Relaxed structures: LiSrP

One point defect at a time was put into LiSrP: Li vacancy; Sr vacancy. The perfect cell has 24 atoms. Its lattice was held, and the atoms relaxed.

LiSrP (P4/nmm), relaxed in r2SCAN+D3(BJ)-ATM (our DFT code):
{"group": "P4/nmm", "origin": 2, "cell": {"a": 4.347, "c": 6.784}, "sites": [["Li", "2a", 0.25, 0.75, 0], ["P", "2c", 0.25, 0.25, 0.7835], ["Sr", "2c", 0.25, 0.25, 0.3215]]}

LiSrP (P4/nmm), relaxed in MS-PBEl (VASP):
{"group": "P4/nmm", "origin": 2, "cell": {"a": 4.402, "c": 6.863}, "sites": [["Li", "2a", 0.25, 0.75, 0], ["P", "2c", 0.25, 0.25, 0.784], ["Sr", "2c", 0.25, 0.25, 0.3208]]}

LiSrP (P4/nmm), relaxed in HSE12 (our DFT code):
{"group": "P4/nmm", "origin": 2, "cell": {"a": 4.354, "c": 6.822}, "sites": [["Li", "2a", 0.25, 0.75, 0], ["P", "2c", 0.25, 0.25, 0.7831], ["Sr", "2c", 0.25, 0.25, 0.3209]]}

A neutral Li vacancy in LiSrP (P4/nmm), 24-atom cell, relaxed in r2SCAN (our DFT code):
{"group": "I-4m2", "cell": {"a": 8.744, "c": 13.657}, "sites": [["Li", "2a", 0, 0, 0], ["Li", "4f", 0, 0.5, 0.5006], ["Li", "8g", 0.2453, 0.2453, 0], ["P", "8i", 0, 0.2489, 0.1101], ["P", "8i", 0, 0.2596, 0.6082], ["Sr", "8i", 0, 0.2396, 0.3497], ["Sr", "8i", 0, 0.2502, 0.8364]]}

A neutral Li vacancy in LiSrP (P4/nmm), 24-atom cell, relaxed in PBEsol (our DFT code):
{"group": "I-4m2", "cell": {"a": 8.637, "c": 13.566}, "sites": [["Li", "2b", 0, 0, 0.5], ["Li", "4f", 0, 0.5, 0.0003], ["Li", "8g", 0.2453, 0.2453, 0.5], ["P", "8i", 0, 0.249, 0.6104], ["P", "8i", 0, 0.2591, 0.1078], ["Sr", "8i", 0, 0.2398, 0.8492], ["Sr", "8i", 0, 0.2502, 0.3357]]}

A neutral Li vacancy in LiSrP (P4/nmm), 24-atom cell, relaxed in r2SCAN+D3(BJ)-ATM (our DFT code):
{"group": "I-4m2", "cell": {"a": 8.694, "c": 13.567}, "sites": [["Li", "2b", 0, 0, 0.5], ["Li", "4f", 0, 0.5, 0.0003], ["Li", "8g", 0.2455, 0.2455, 0.5], ["P", "8i", 0, 0.2489, 0.6101], ["P", "8i", 0, 0.2593, 0.1078], ["Sr", "8i", 0, 0.2397, 0.8495], ["Sr", "8i", 0, 0.2501, 0.3364]]}

A neutral Li vacancy in LiSrP (P4/nmm), 24-atom cell, relaxed in MS-PBEl (VASP):
{"group": "I-4m2", "cell": {"a": 8.803, "c": 13.725}, "sites": [["Li", "2b", 0, 0, 0.5], ["Li", "4f", 0, 0.5, 0.0021], ["Li", "8g", 0.2443, 0.2443, 0.5], ["P", "8i", 0, 0.2487, 0.6095], ["P", "8i", 0, 0.2598, 0.1078], ["Sr", "8i", 0, 0.2397, 0.8506], ["Sr", "8i", 0, 0.2501, 0.3363]]}

A neutral Li vacancy in LiSrP (P4/nmm), 24-atom cell, relaxed in HSE06 (our DFT code):
{"group": "I-4m2", "cell": {"a": 8.714, "c": 13.655}, "sites": [["Li", "2b", 0, 0, 0.5], ["Li", "4f", 0, 0.5, 0.0008], ["Li", "8g", 0.2453, 0.2453, 0.5], ["P", "8i", 0, 0.2491, 0.6095], ["P", "8i", 0, 0.2594, 0.108], ["Sr", "8i", 0, 0.2396, 0.8503], ["Sr", "8i", 0, 0.2503, 0.337]]}

A neutral Sr vacancy in LiSrP (P4/nmm), 24-atom cell, spin-polarized, relaxed in r2SCAN (our DFT code):
{"group": "I4mm", "cell": {"a": 8.744, "c": 13.657}, "sites": [["Li", "8d", 0, 0.2222, 0.2375], ["Li", "8d", 0, 0.253, 0.7514], ["P", "2a", 0, 0, 0.3653], ["P", "2a", 0, 0, 0.8456], ["P", "4b", 0, 0.5, 0.3608], ["P", "8c", 0.244, 0.244, 0.646], ["Sr", "2a", 0, 0, 0.5932], ["Sr", "4b", 0, 0.5, 0.0937], ["Sr", "8c", 0.2462, 0.2462, 0.9147]]}

A neutral Sr vacancy in LiSrP (P4/nmm), 24-atom cell, spin-polarized, relaxed in PBEsol (our DFT code):
{"group": "I4mm", "cell": {"a": 8.637, "c": 13.566}, "sites": [["Li", "8d", 0, 0.2242, 0.2388], ["Li", "8d", 0, 0.2524, 0.751], ["P", "2a", 0, 0, 0.3663], ["P", "2a", 0, 0, 0.8453], ["P", "4b", 0, 0.5, 0.3593], ["P", "8c", 0.2441, 0.2441, 0.6457], ["Sr", "2a", 0, 0, 0.5932], ["Sr", "4b", 0, 0.5, 0.0931], ["Sr", "8c", 0.2455, 0.2455, 0.915]]}

A neutral Sr vacancy in LiSrP (P4/nmm), 24-atom cell, spin-polarized, relaxed in r2SCAN+D3(BJ)-ATM (our DFT code):
{"group": "I4mm", "cell": {"a": 8.694, "c": 13.567}, "sites": [["Li", "8d", 0, 0.2224, 0.2377], ["Li", "8d", 0, 0.2532, 0.7514], ["P", "2a", 0, 0, 0.3654], ["P", "2a", 0, 0, 0.846], ["P", "4b", 0, 0.5, 0.3602], ["P", "8c", 0.2443, 0.2443, 0.646], ["Sr", "2a", 0, 0, 0.5931], ["Sr", "4b", 0, 0.5, 0.0935], ["Sr", "8c", 0.2459, 0.2459, 0.9148]]}

A neutral Sr vacancy in LiSrP (P4/nmm), 24-atom cell, spin-polarized, relaxed in MS-PBEl (VASP):
{"group": "I4mm", "cell": {"a": 8.803, "c": 13.725}, "sites": [["Li", "8d", 0, 0.2203, 0.2351], ["Li", "8d", 0, 0.2543, 0.7524], ["P", "2a", 0, 0, 0.3639], ["P", "2a", 0, 0, 0.8462], ["P", "4b", 0, 0.5, 0.3619], ["P", "8c", 0.2437, 0.2437, 0.6472], ["Sr", "2a", 0, 0, 0.5933], ["Sr", "4b", 0, 0.5, 0.0944], ["Sr", "8c", 0.2474, 0.2474, 0.9143]]}
